Relaxed structures: Ir2Al8Ge

The amount of Sn in Ir2Al8Ge was varied, by putting it in place of one Al atom (15-fold site) in cells of 33, 22 and 11 atoms. In each cell the atoms and the lattice relaxed.

Ir2Al8Ge (C2/m), relaxed in PBEsol:
{"group": "C2/m", "cell": {"a": 6.932, "b": 14.233, "c": 4.718, "beta": 132.85}, "sites": [["Al", "4h", 0, 0.1026, 0.5], ["Al", "4i", 0.0447, 0.5, 0.2947], ["Al", "8j", 0.2471, 0.3137, 0.7499], ["Ge", "2a", 0, 0, 0], ["Ir", "4g", 0, 0.3432, 0]]}

Ir2Al8Ge (C2/m), relaxed in HSE06:
{"group": "C2/m", "cell": {"a": 6.926, "b": 14.254, "c": 4.721, "beta": 132.92}, "sites": [["Al", "4h", 0, 0.1022, 0.5], ["Al", "4i", 0.0387, 0.5, 0.2883], ["Al", "8j", 0.2469, 0.3131, 0.7493], ["Ge", "2a", 0, 0, 0], ["Ir", "4g", 0, 0.3432, 0]]}

Ir2Al8Ge (C2/m), relaxed in HSE03:
{"group": "C2/m", "cell": {"a": 6.932, "b": 14.263, "c": 4.724, "beta": 132.91}, "sites": [["Al", "4h", 0, 0.1023, 0.5], ["Al", "4i", 0.0395, 0.5, 0.2892], ["Al", "8j", 0.247, 0.3132, 0.7494], ["Ge", "2a", 0, 0, 0], ["Ir", "4g", 0, 0.3432, 0]]}

Sn substituting for Al (15-fold site) in Ir2Al8Ge (C2/m), 4.17% Sn, relaxed in r2SCAN:
33
Lattice="0.4975 0 6.9232 0.2488 7.2255 3.4616 -10.165 0 3.3965" pbc="T T T"
Al -1.622 1.495 1.683
Al -0.719 4.519 2.582
Ge -3.222 0.081 3.44
Ir 0.213 2.278 3.405
Ir -6.658 2.278 3.474
Al -2.282 2.702 4.301
Al -5.726 4.519 4.298
Al -7.205 0.012 4.62
Al -4.823 1.495 5.197
Al -1.433 5.731 5.233
Al -9.405 0.012 5.656
Al -2.322 0.008 5.897
Al -7.368 2.759 5.989
Al -3.901 4.525 6.031
Al -5.702 7.217 6.016
Al -0.48 2.749 6.063
Ir -2.974 2.253 6.901
Ir -6.436 4.982 6.916
Ir 0.488 4.982 6.887
Al -5.468 2.749 7.74
Al -8.975 4.565 7.718
Al -2.046 4.525 7.772
Al -0.246 7.217 7.787
Al -3.626 0.008 7.906
Sn -8.056 1.382 8.6
Al -4.515 5.731 8.57
Al -3.665 2.702 9.502
Al -7.137 4.565 9.481
Ge 0.572 7.081 10.294
Ir -2.725 4.975 10.363
Ge -6.022 7.081 10.432
Al -8.744 2.759 11.211
Al -7.807 5.67 12.061

Sn substituting for Al (15-fold site) in Ir2Al8Ge (C2/m), 4.17% Sn, relaxed in PBEsol:
33
Lattice="0.4797 0 6.9262 0.2398 7.1997 3.4631 -10.1823 0 3.4254" pbc="T T T"
Al -1.633 1.496 1.7
Al -0.724 4.509 2.587
Ir 0.201 2.267 3.415
Ge -3.234 0.064 3.451
Ir -6.669 2.267 3.487
Al -2.294 2.7 4.312
Al -5.745 4.509 4.314
Al -7.27 0.01 4.578
Al -4.836 1.496 5.201
Al -1.437 5.702 5.233
Al -9.381 0.01 5.748
Al -2.317 0.012 5.927
Al -7.387 2.735 6.007
Al -3.924 4.508 6.042
Al -5.71 7.191 6.022
Al -0.497 2.733 6.07
Ir -2.994 2.249 6.914
Ir -6.461 4.963 6.927
Ir 0.472 4.963 6.9
Al -5.492 2.733 7.757
Al -9.002 4.536 7.751
Al -2.065 4.508 7.785
Al -0.279 7.191 7.805
Al -3.671 0.012 7.901
Sn -8.086 1.383 8.626
Al -4.552 5.702 8.594
Al -3.695 2.7 9.516
Al -7.169 4.536 9.502
Ge 0.572 7.082 10.335
Ir -2.755 4.962 10.377
Ge -6.081 7.082 10.419
Al -8.784 2.735 11.246
Al -7.846 5.65 12.089

Sn substituting for Al (15-fold site) in Ir2Al8Ge (C2/m), 4.17% Sn, relaxed in HSE06:
33
Lattice="0.4673 0 6.9227 0.2337 7.2152 3.4614 -10.1722 0 3.4411" pbc="T T T"
Al -1.634 1.492 1.703
Al -0.729 4.509 2.586
Ir 0.198 2.272 3.412
Ge -3.235 0.076 3.455
Ir -6.668 2.272 3.497
Al -2.302 2.708 4.314
Al -5.741 4.509 4.323
Al -7.272 0.008 4.579
Al -4.836 1.492 5.207
Al -1.457 5.725 5.245
Al -9.37 0.008 5.771
Al -2.29 0.01 5.958
Al -7.383 2.75 6.014
Al -3.921 4.51 6.044
Al -0.51 2.751 6.067
Al -5.693 7.206 6.05
Ir -3.001 2.247 6.916
Ir -6.46 4.973 6.936
Ir 0.457 4.973 6.896
Al -5.493 2.751 7.765
Al -9.003 4.544 7.765
Al -2.081 4.51 7.788
Al -0.31 7.206 7.781
Al -3.713 0.01 7.874
Sn -8.087 1.38 8.637
Al -4.546 5.725 8.587
Al -3.701 2.708 9.517
Al -7.172 4.544 9.508
Ge 0.56 7.09 10.326
Ir -2.768 4.974 10.377
Ge -6.096 7.09 10.429
Al -8.792 2.75 11.259
Al -7.854 5.67 12.098

Sn substituting for Al (15-fold site) in Ir2Al8Ge (C2/m), 4.17% Sn, relaxed in HSE03:
33
Lattice="0.4691 0 6.9287 0.2346 7.2203 3.4643 -10.1822 0 3.442" pbc="T T T"
Al -1.635 1.496 1.703
Al -0.729 4.513 2.589
Ir 0.197 2.273 3.415
Ge -3.238 0.074 3.457
Ir -6.673 2.273 3.499
Al -2.302 2.71 4.317
Al -5.746 4.513 4.325
Al -7.279 0.008 4.582
Al -4.84 1.496 5.211
Al -1.454 5.725 5.246
Al -9.379 0.008 5.774
Al -2.296 0.011 5.958
Al -7.389 2.752 6.017
Al -3.925 4.514 6.048
Al -0.509 2.752 6.073
Al -5.7 7.211 6.051
Ir -3.003 2.25 6.921
Ir -6.465 4.978 6.941
Ir 0.459 4.978 6.902
Al -5.497 2.752 7.769
Al -9.011 4.546 7.769
Al -2.081 4.514 7.794
Al -0.306 7.211 7.791
Al -3.71 0.011 7.884
Sn -8.094 1.385 8.642
Al -4.552 5.725 8.596
Al -3.704 2.71 9.525
Al -7.178 4.546 9.515
Ge 0.564 7.095 10.335
Ir -2.769 4.977 10.386
Ge -6.101 7.095 10.436
Al -8.799 2.752 11.267
Al -7.86 5.671 12.107

Sn substituting for Al (15-fold site) in Ir2Al8Ge (C2/m), 6.25% Sn, relaxed in r2SCAN:
22
Lattice="-6.9724 0 -0.0403 -0.4963 0 -6.9273 -3.4862 -7.2422 -0.0202" pbc="T T T"
Ge -7.35 -0.108 -6.913
Al -3.003 -4.489 -6.109
Al -6.531 -2.7 -6.088
Al -4.735 -0.002 -6.067
Sn -5.602 -5.832 -5.226
Al -2.115 -1.542 -5.206
Al -4.672 -2.7 -4.363
Al -6.468 -0.002 -4.384
Al -8.2 -4.489 -4.342
Ir -7.223 -2.242 -3.486
Ge -3.853 -0.108 -3.538
Ir -3.695 -4.96 -3.441
Al -6.305 -4.477 -2.598
Al -2.774 -2.672 -2.622
Al -4.287 -7.229 -2.335
Al -8.84 -5.751 -1.782
Al -5.353 -1.538 -1.762
Al -6.42 -7.229 -1.19
Al -4.402 -4.477 -0.927
Al -7.932 -2.672 -0.902
Ir -7.012 -4.96 -0.083
Ir -3.484 -2.242 -0.038

Sn substituting for Al (15-fold site) in Ir2Al8Ge (C2/m), 6.25% Sn, relaxed in PBEsol:
22
Lattice="-6.9756 0 -0.018 -0.4743 0 -6.9341 -3.4878 -7.2108 -0.009" pbc="T T T"
Ge -7.355 -0.085 -6.94
Al -2.986 -4.477 -6.104
Al -6.513 -2.689 -6.075
Al -4.734 0 -6.053
Sn -5.587 -5.806 -5.214
Al -2.1 -1.537 -5.205
Al -4.662 -2.689 -4.353
Al -6.441 0 -4.375
Al -8.189 -4.477 -4.324
Ir -7.213 -2.233 -3.474
Ge -3.82 -0.085 -3.488
Ir -3.685 -4.939 -3.438
Al -6.299 -4.468 -2.579
Al -2.768 -2.666 -2.612
Al -4.341 -7.199 -2.396
Al -8.838 -5.723 -1.756
Al -5.35 -1.531 -1.747
Al -6.36 -7.199 -1.098
Al -4.402 -4.468 -0.915
Al -7.932 -2.666 -0.882
Ir -7.016 -4.939 -0.056
Ir -3.488 -2.233 -0.02

Sn substituting for Al (15-fold site) in Ir2Al8Ge (C2/m), 6.25% Sn, relaxed in HSE06:
22
Lattice="-6.9658 0 -0.007 -0.4628 0 -6.9293 -3.4829 -7.2262 -0.0035" pbc="T T T"
Ge -7.341 -0.084 -6.932
Al -2.973 -4.48 -6.096
Al -6.497 -2.697 -6.059
Al -4.739 -0.001 -6.061
Sn -5.571 -5.822 -5.202
Al -2.089 -1.534 -5.199
Al -8.17 -4.48 -4.308
Al -4.646 -2.697 -4.346
Al -6.404 -0.001 -4.344
Ir -7.195 -2.237 -3.46
Ge -3.802 -0.084 -3.473
Ir -3.674 -4.952 -3.432
Al -6.289 -4.47 -2.564
Al -2.761 -2.679 -2.606
Al -4.349 -7.217 -2.412
Al -8.823 -5.74 -1.741
Al -5.34 -1.527 -1.738
Al -6.331 -7.217 -1.063
Al -4.391 -4.47 -0.912
Al -7.919 -2.679 -0.869
Ir -7.006 -4.952 -0.043
Ir -3.485 -2.237 -0.015

Sn substituting for Al (15-fold site) in Ir2Al8Ge (C2/m), 6.25% Sn, relaxed in HSE03:
22
Lattice="-6.9727 0 -0.0087 -0.4648 0 -6.935 -3.4864 -7.232 -0.0043" pbc="T T T"
Ge -7.35 -0.087 -6.936
Al -2.976 -4.483 -6.103
Al -6.504 -2.7 -6.066
Al -4.744 -0.001 -6.066
Sn -5.578 -5.824 -5.208
Al -2.092 -1.537 -5.203
Al -8.18 -4.483 -4.312
Al -4.652 -2.7 -4.35
Al -6.412 -0.001 -4.349
Ir -7.203 -2.239 -3.465
Ge -3.806 -0.087 -3.48
Ir -3.678 -4.956 -3.435
Al -6.297 -4.473 -2.567
Al -2.764 -2.681 -2.609
Al -4.351 -7.222 -2.411
Al -8.832 -5.742 -1.745
Al -5.346 -1.531 -1.74
Al -6.34 -7.222 -1.069
Al -4.395 -4.473 -0.914
Al -7.927 -2.681 -0.872
Ir -7.014 -4.956 -0.046
Ir -3.488 -2.239 -0.016

Sn substituting for Al (15-fold site) in Ir2Al8Ge (C2/m), 12.5% Sn, relaxed in r2SCAN:
11
Lattice="-3.2499 0 3.4379 3.7688 0 3.498 3.5093 7.3596 0.03" pbc="T T T"
Al 0.952 2.869 0.879
Al 1.884 5.735 1.749
Al 0.884 0 2.422
Al 2.817 2.869 2.619
Ir 0.259 2.348 3.468
Ir 3.769 5.111 3.498
Ge 0.259 7.118 3.468
Al 1.218 4.64 4.343
Al -0.365 0 4.513
Sn 2.144 1.468 5.217
Al 3.07 4.64 6.091

Sn substituting for Al (15-fold site) in Ir2Al8Ge (C2/m), 12.5% Sn, relaxed in PBEsol:
11
Lattice="-3.2623 0 3.4579 3.7518 0 3.4886 3.507 7.316 0.0153" pbc="T T T"
Al 0.947 2.833 0.877
Al 1.876 5.708 1.744
Al 0.932 0.007 2.475
Al 2.804 2.833 2.611
Ir 0.245 2.331 3.473
Ir 3.752 5.081 3.489
Ge 0.245 7.116 3.473
Al 1.198 4.606 4.349
Al -0.443 0.007 4.471
Sn 2.121 1.452 5.217
Al 3.043 4.606 6.086

Sn substituting for Al (15-fold site) in Ir2Al8Ge (C2/m), 12.5% Sn, relaxed in HSE06:
11
Lattice="-3.2621 0 3.4618 3.7356 0 3.4776 3.4989 7.3412 0.0079" pbc="T T T"
Al 0.94 2.849 0.874
Al 1.868 5.738 1.739
Al 0.946 0.003 2.493
Al 2.795 2.849 2.604
Ir 0.237 2.335 3.47
Ir 3.736 5.101 3.478
Ge 0.237 7.138 3.47
Al 1.184 4.618 4.343
Al -0.473 0.003 4.446
Sn 2.105 1.456 5.209
Al 3.026 4.618 6.074

Sn substituting for Al (15-fold site) in Ir2Al8Ge (C2/m), 12.5% Sn, relaxed in HSE03:
11
Lattice="-3.2645 0 3.4642 3.7413 0 3.4827 3.5029 7.3446 0.0093" pbc="T T T"
Al 0.943 2.851 0.875
Al 1.871 5.738 1.741
Al 0.944 0.003 2.492
Al 2.799 2.851 2.608
Ir 0.238 2.337 3.473
Ir 3.741 5.102 3.483
Ge 0.238 7.141 3.473
Al 1.187 4.62 4.348
Al -0.467 0.003 4.455
Sn 2.109 1.458 5.215
Al 3.031 4.62 6.082
